Relaxed structures: CoPtNi2Al4

In CoPtNi2Al4, one Al atom in 16 was replaced by Si, In or Sn. All runs used one cell of 32 atoms, in which the atoms and the lattice relaxed.

CoPtNi2Al4 (I4/mmm), spin-polarized, relaxed in PBEsol:
{"group": "I4/mmm", "cell": {"a": 5.878, "c": 5.742}, "sites": [["Al", "8f", 0.25, 0.25, 0.25], ["Co", "2a", 0, 0, 0], ["Ni", "4c", 0, 0.5, 0], ["Pt", "2b", 0, 0, 0.5]]}

CoPtNi2Al4 (I4/mmm), spin-polarized, relaxed in HISS (doubtful):
{"group": "I4/mmm", "cell": {"a": 5.846, "c": 5.865}, "sites": [["Al", "8f", 0.25, 0.25, 0.25], ["Co", "2a", 0, 0, 0], ["Ni", "4c", 0, 0.5, 0], ["Pt", "2b", 0, 0, 0.5]]}

CoPtNi2Al4 (I4/mmm), spin-polarized, relaxed in HSE06 (doubtful):
{"group": "I4/mmm", "cell": {"a": 5.868, "c": 5.869}, "sites": [["Al", "8f", 0.25, 0.25, 0.25], ["Co", "2a", 0, 0, 0], ["Ni", "4c", 0, 0.5, 0], ["Pt", "2b", 0, 0, 0.5]]}

Si substituting for Al in CoPtNi2Al4 (I4/mmm), 1 in 16, spin-polarized, relaxed in PBEsol:
{"group": "C2/m", "cell": {"a": 14.121, "b": 8.309, "c": 8.312, "beta": 125.92}, "sites": [["Al", "2a", 0, 0, 0], ["Al", "2c", 0, 0, 0.5], ["Al", "2d", 0, 0.5, 0.5], ["Al", "4e", 0.25, 0.25, 0], ["Al", "4f", 0.25, 0.25, 0.5], ["Al", "4i", 0.2481, 0, 0.7457], ["Al", "4i", 0.2496, 0, 0.2482], ["Al", "8j", 0.0003, 0.2484, 0.2529], ["Co", "4i", 0.121, 0.5, 0.8828], ["Co", "4i", 0.1249, 0, 0.3729], ["Ni", "8j", 0.121, 0.2577, 0.1208], ["Ni", "8j", 0.1255, 0.2509, 0.6254], ["Pt", "4i", 0.1247, 0.5, 0.3751], ["Pt", "4i", 0.1259, 0, 0.8755], ["Si", "2b", 0, 0.5, 0]]}

Si substituting for Al in CoPtNi2Al4 (I4/mmm), 1 in 16, spin-polarized, relaxed in HISS (doubtful):
{"group": "C2/m", "cell": {"a": 14.32, "b": 8.254, "c": 8.255, "beta": 125.14}, "sites": [["Al", "2a", 0, 0, 0], ["Al", "2c", 0, 0, 0.5], ["Al", "2d", 0, 0.5, 0.5], ["Al", "4e", 0.25, 0.25, 0], ["Al", "4f", 0.25, 0.25, 0.5], ["Al", "4i", 0.2483, 0, 0.7474], ["Al", "4i", 0.2498, 0.5, 0.7507], ["Al", "8j", 0.0002, 0.2487, 0.2525], ["Co", "4i", 0.1224, 0.5, 0.878], ["Co", "4i", 0.1248, 0, 0.3742], ["Ni", "8j", 0.1208, 0.2567, 0.1209], ["Ni", "8j", 0.1252, 0.2502, 0.6255], ["Pt", "4i", 0.1242, 0.5, 0.3724], ["Pt", "4i", 0.1256, 0, 0.8759], ["Si", "2b", 0, 0.5, 0]]}

Si substituting for Al in CoPtNi2Al4 (I4/mmm), 1 in 16, spin-polarized, relaxed in HSE06 (doubtful):
{"group": "C2/m", "cell": {"a": 14.35, "b": 8.284, "c": 8.285, "beta": 125.18}, "sites": [["Al", "2a", 0, 0, 0], ["Al", "2c", 0, 0, 0.5], ["Al", "2d", 0, 0.5, 0.5], ["Al", "4e", 0.25, 0.25, 0], ["Al", "4f", 0.25, 0.25, 0.5], ["Al", "4i", 0.2482, 0, 0.7472], ["Al", "4i", 0.25, 0.5, 0.7508], ["Al", "8j", 0.0003, 0.2486, 0.2528], ["Co", "4i", 0.1222, 0.5, 0.8784], ["Co", "4i", 0.1248, 0, 0.3742], ["Ni", "8j", 0.1209, 0.2567, 0.1209], ["Ni", "8j", 0.1252, 0.2503, 0.6256], ["Pt", "4i", 0.1244, 0.5, 0.3729], ["Pt", "4i", 0.1256, 0, 0.876], ["Si", "2b", 0, 0.5, 0]]}

In substituting for Al in CoPtNi2Al4 (I4/mmm), 1 in 16, spin-polarized, relaxed in PBEsol:
{"group": "C2/m", "cell": {"a": 14.238, "b": 8.347, "c": 8.382, "beta": 125.82}, "sites": [["Al", "2a", 0, 0, 0], ["Al", "2c", 0, 0, 0.5], ["Al", "2d", 0, 0.5, 0.5], ["Al", "4e", 0.25, 0.25, 0], ["Al", "4f", 0.25, 0.25, 0.5], ["Al", "4i", 0.2485, 0, 0.7461], ["Al", "4i", 0.2488, 0, 0.2453], ["Al", "8j", 0.0011, 0.2493, 0.2535], ["Co", "4i", 0.124, 0, 0.3734], ["Co", "4i", 0.1275, 0.5, 0.871], ["In", "2b", 0, 0.5, 0], ["Ni", "8j", 0.1254, 0.2487, 0.6267], ["Ni", "8j", 0.1283, 0.242, 0.1279], ["Pt", "4i", 0.1238, 0, 0.8714], ["Pt", "4i", 0.1301, 0.5, 0.3917]]}

In substituting for Al in CoPtNi2Al4 (I4/mmm), 1 in 16, spin-polarized, relaxed in HISS (doubtful):
{"group": "C2/m", "cell": {"a": 14.42, "b": 8.308, "c": 8.337, "beta": 125.13}, "sites": [["Al", "2a", 0, 0, 0], ["Al", "2b", 0, 0.5, 0], ["Al", "2d", 0, 0.5, 0.5], ["Al", "4e", 0.25, 0.25, 0], ["Al", "4f", 0.25, 0.25, 0.5], ["Al", "4i", 0.2481, 0.5, 0.2455], ["Al", "4i", 0.2482, 0.5, 0.7459], ["Al", "8j", 0.0012, 0.2515, 0.7542], ["Co", "4i", 0.1245, 0.5, 0.8736], ["Co", "4i", 0.128, 0, 0.3728], ["In", "2c", 0, 0, 0.5], ["Ni", "8j", 0.1257, 0.2506, 0.1265], ["Ni", "8j", 0.1287, 0.2568, 0.6275], ["Pt", "4i", 0.1242, 0.5, 0.3723], ["Pt", "4i", 0.1295, 0, 0.8908]]}

In substituting for Al in CoPtNi2Al4 (I4/mmm), 1 in 16, spin-polarized, relaxed in HSE06 (doubtful):
{"group": "C2/m", "cell": {"a": 14.446, "b": 8.338, "c": 8.369, "beta": 125.2}, "sites": [["Al", "2a", 0, 0, 0], ["Al", "2c", 0, 0, 0.5], ["Al", "2d", 0, 0.5, 0.5], ["Al", "4e", 0.25, 0.25, 0], ["Al", "4f", 0.25, 0.25, 0.5], ["Al", "4i", 0.2481, 0, 0.7455], ["Al", "4i", 0.2483, 0, 0.2458], ["Al", "8j", 0.0013, 0.2485, 0.2542], ["Co", "4i", 0.1245, 0, 0.3735], ["Co", "4i", 0.1279, 0.5, 0.8724], ["In", "2b", 0, 0.5, 0], ["Ni", "8j", 0.1256, 0.2494, 0.6265], ["Ni", "8j", 0.1288, 0.243, 0.1277], ["Pt", "4i", 0.1242, 0, 0.8723], ["Pt", "4i", 0.1296, 0.5, 0.3911]]}

Sn substituting for Al in CoPtNi2Al4 (I4/mmm), 1 in 16, spin-polarized, relaxed in PBEsol:
{"group": "C2/m", "cell": {"a": 14.23, "b": 8.349, "c": 8.388, "beta": 125.79}, "sites": [["Al", "2a", 0, 0, 0], ["Al", "2c", 0, 0, 0.5], ["Al", "2d", 0, 0.5, 0.5], ["Al", "4e", 0.25, 0.25, 0], ["Al", "4f", 0.25, 0.25, 0.5], ["Al", "4i", 0.247, 0, 0.7433], ["Al", "4i", 0.2484, 0, 0.2435], ["Al", "8j", 0.0016, 0.2482, 0.256], ["Co", "4i", 0.1239, 0, 0.3723], ["Co", "4i", 0.1262, 0.5, 0.8738], ["Ni", "8j", 0.126, 0.2492, 0.6276], ["Ni", "8j", 0.1269, 0.2441, 0.1258], ["Pt", "4i", 0.124, 0, 0.871], ["Pt", "4i", 0.1305, 0.5, 0.3934], ["Sn", "2b", 0, 0.5, 0]]}

Sn substituting for Al in CoPtNi2Al4 (I4/mmm), 1 in 16, spin-polarized, relaxed in HISS (doubtful):
{"group": "C2/m", "cell": {"a": 14.422, "b": 8.308, "c": 8.341, "beta": 125.1}, "sites": [["Al", "2a", 0, 0, 0], ["Al", "2b", 0, 0.5, 0], ["Al", "2d", 0, 0.5, 0.5], ["Al", "4e", 0.25, 0.25, 0], ["Al", "4f", 0.25, 0.25, 0.5], ["Al", "4i", 0.2465, 0.5, 0.2434], ["Al", "4i", 0.2479, 0.5, 0.745], ["Al", "8j", 0.0014, 0.2529, 0.7567], ["Co", "4i", 0.1247, 0.5, 0.873], ["Co", "4i", 0.1268, 0, 0.3729], ["Ni", "8j", 0.1263, 0.2502, 0.1274], ["Ni", "8j", 0.1269, 0.2542, 0.6257], ["Pt", "4i", 0.1245, 0.5, 0.3727], ["Pt", "4i", 0.1292, 0, 0.8901], ["Sn", "2c", 0, 0, 0.5]]}

Sn substituting for Al in CoPtNi2Al4 (I4/mmm), 1 in 16, spin-polarized, relaxed in HSE06 (doubtful):
{"group": "C2/m", "cell": {"a": 14.445, "b": 8.34, "c": 8.375, "beta": 125.18}, "sites": [["Al", "2a", 0, 0, 0], ["Al", "2c", 0, 0, 0.5], ["Al", "2d", 0, 0.5, 0.5], ["Al", "4e", 0.25, 0.25, 0], ["Al", "4f", 0.25, 0.25, 0.5], ["Al", "4i", 0.2467, 0, 0.7436], ["Al", "4i", 0.248, 0, 0.2449], ["Al", "8j", 0.0014, 0.2473, 0.2567], ["Co", "4i", 0.1245, 0, 0.3735], ["Co", "4i", 0.1269, 0.5, 0.873], ["Ni", "8j", 0.1263, 0.2496, 0.6273], ["Ni", "8j", 0.1271, 0.2452, 0.1258], ["Pt", "4i", 0.1245, 0, 0.8727], ["Pt", "4i", 0.1295, 0.5, 0.3911], ["Sn", "2b", 0, 0.5, 0]]}
